Relaxed structures: NbN

In NbN, one Nb atom in 18 was replaced by Cd, In or Pb. All runs used one cell of 36 atoms, in which the atoms and the lattice relaxed.

Cd substituting for Nb in NbN (P63/mmc), 1 in 18, relaxed in r2SCAN:
{"group": "R3m", "cell": {"a": 8.963, "c": 16.715}, "sites": [["Cd", "3a", 0, 0, 0.028], ["N", "9b", 0.2156, 0.4313, 0.6082], ["N", "9b", 0.2162, 0.4325, 0.7817], ["N", "9b", 0.221, 0.1105, 0.2776], ["N", "9b", 0.2212, 0.1106, 0.7781], ["N", "9b", 0.2216, 0.1108, 0.6109], ["N", "9b", 0.2222, 0.1111, 0.4435], ["Nb", "3a", 0, 0, 0.3606], ["Nb", "3a", 0, 0, 0.6945], ["Nb", "9b", 0.1103, 0.2207, 0.5266], ["Nb", "9b", 0.1105, 0.5553, 0.8603], ["Nb", "9b", 0.1111, 0.2222, 0.8633], ["Nb", "18c", 0.0028, 0.3343, 0.3611]]}

Cd substituting for Nb in NbN (P63/mmc), 1 in 18, relaxed in PBEsol:
{"group": "R3m", "cell": {"a": 8.926, "c": 16.511}, "sites": [["Cd", "3a", 0, 0, 0.6948], ["N", "9b", 0.2154, 0.4308, 0.2748], ["N", "9b", 0.216, 0.432, 0.4485], ["N", "9b", 0.2209, 0.1104, 0.4449], ["N", "9b", 0.2211, 0.1105, 0.9443], ["N", "9b", 0.2214, 0.1107, 0.2774], ["N", "9b", 0.2221, 0.4442, 0.7768], ["Nb", "3a", 0, 0, 0.0272], ["Nb", "3a", 0, 0, 0.361], ["Nb", "9b", 0.1101, 0.2203, 0.193], ["Nb", "9b", 0.1105, 0.5553, 0.527], ["Nb", "9b", 0.1108, 0.2217, 0.5301], ["Nb", "18c", 0.0026, 0.3342, 0.0278]]}

In substituting for Nb in NbN (P63/mmc), 1 in 18, relaxed in r2SCAN:
{"group": "R3m", "cell": {"a": 8.943, "c": 16.803}, "sites": [["In", "3a", 0, 0, 0.6944], ["N", "9b", 0.2176, 0.4352, 0.2736], ["N", "9b", 0.2188, 0.4376, 0.4491], ["N", "9b", 0.2213, 0.1106, 0.2778], ["N", "9b", 0.2218, 0.1109, 0.4439], ["N", "9b", 0.2219, 0.1109, 0.945], ["N", "9b", 0.222, 0.4439, 0.7772], ["Nb", "3a", 0, 0, 0.0278], ["Nb", "3a", 0, 0, 0.3609], ["Nb", "9b", 0.1105, 0.221, 0.1934], ["Nb", "9b", 0.1107, 0.5554, 0.5284], ["Nb", "9b", 0.1109, 0.2218, 0.5283], ["Nb", "18c", 0.0001, 0.3342, 0.6944]]}

In substituting for Nb in NbN (P63/mmc), 1 in 18, relaxed in PBEsol:
{"group": "R3m", "cell": {"a": 8.907, "c": 16.603}, "sites": [["In", "3a", 0, 0, 0.0278], ["N", "9b", 0.217, 0.4339, 0.6069], ["N", "9b", 0.2183, 0.4365, 0.7827], ["N", "9b", 0.221, 0.1105, 0.611], ["N", "9b", 0.2216, 0.1108, 0.7773], ["N", "9b", 0.2217, 0.4434, 0.1105], ["N", "9b", 0.2221, 0.111, 0.2783], ["Nb", "3a", 0, 0, 0.3612], ["Nb", "3a", 0, 0, 0.6941], ["Nb", "9b", 0.1103, 0.2206, 0.5264], ["Nb", "9b", 0.1107, 0.2215, 0.8619], ["Nb", "9b", 0.1108, 0.5554, 0.8618], ["Nb", "18c", 0.0009, 0.3334, 0.3611]]}

Pb substituting for Nb in NbN (P63/mmc), 1 in 18, relaxed in r2SCAN:
{"group": "R3m", "cell": {"a": 8.991, "c": 16.858}, "sites": [["N", "9b", 0.21, 0.42, 0.6052], ["N", "9b", 0.2114, 0.4227, 0.7852], ["N", "9b", 0.2209, 0.1104, 0.7775], ["N", "9b", 0.2211, 0.1105, 0.6108], ["N", "9b", 0.2214, 0.4428, 0.1095], ["N", "9b", 0.2219, 0.111, 0.2783], ["Nb", "3a", 0, 0, 0.3605], ["Nb", "3a", 0, 0, 0.694], ["Nb", "9b", 0.1093, 0.2185, 0.5249], ["Nb", "9b", 0.1103, 0.2206, 0.8644], ["Nb", "9b", 0.1104, 0.5552, 0.8612], ["Nb", "18c", 0.0033, 0.3345, 0.361], ["Pb", "3a", 0, 0, 0.0285]]}

Pb substituting for Nb in NbN (P63/mmc), 1 in 18, relaxed in PBEsol:
{"group": "R3m", "cell": {"a": 8.958, "c": 16.635}, "sites": [["N", "9b", 0.2094, 0.4188, 0.6055], ["N", "9b", 0.2109, 0.4217, 0.7851], ["N", "9b", 0.2201, 0.1101, 0.7778], ["N", "9b", 0.2207, 0.1103, 0.6104], ["N", "9b", 0.2213, 0.4425, 0.1094], ["N", "9b", 0.2217, 0.1109, 0.2781], ["Nb", "3a", 0, 0, 0.3604], ["Nb", "3a", 0, 0, 0.6939], ["Nb", "9b", 0.109, 0.218, 0.5246], ["Nb", "9b", 0.11, 0.22, 0.865], ["Nb", "9b", 0.1103, 0.5551, 0.861], ["Nb", "18c", 0.0035, 0.3342, 0.361], ["Pb", "3a", 0, 0, 0.0285]]}
